Relaxed structures: Ge5Si

In Ge5Si, every Si atom was replaced by C or Sn. Each began in the structure of Ge5Si, and the atoms and the lattice relaxed within its symmetry.

Ge5Si (P3m1), relaxed in WC (SIESTA):
{"group": "P3m1", "cell": {"a": 4.013, "c": 9.83}, "sites": [["Ge", "1a", 0, 0, 0.6711], ["Ge", "1b", "1/3", "2/3", 0.2479], ["Ge", "1b", "1/3", "2/3", 0.9955], ["Ge", "1c", "2/3", "1/3", 0.3335], ["Ge", "1c", "2/3", "1/3", 0.5852], ["Si", "1a", 0, 0, 0.9168]]}

Ge5C (P3m1), relaxed in WC (SIESTA):
{"group": "P3m1", "cell": {"a": 3.805, "c": 9.405}, "sites": [["C", "1a", 0, 0, 0.9121], ["Ge", "1a", 0, 0, 0.699], ["Ge", "1b", "1/3", "2/3", 0.235], ["Ge", "1b", "1/3", "2/3", 0.9719], ["Ge", "1c", "2/3", "1/3", 0.3359], ["Ge", "1c", "2/3", "1/3", 0.5962]]}

Ge5Sn (P3m1), relaxed in WC (SIESTA):
{"group": "P3m1", "cell": {"a": 4.156, "c": 10.204}, "sites": [["Ge", "1a", 0, 0, 0.6546], ["Ge", "1b", "1/3", "2/3", 0.0135], ["Ge", "1b", "1/3", "2/3", 0.256], ["Ge", "1c", "2/3", "1/3", 0.3332], ["Ge", "1c", "2/3", "1/3", 0.577], ["Sn", "1a", 0, 0, 0.9157]]}
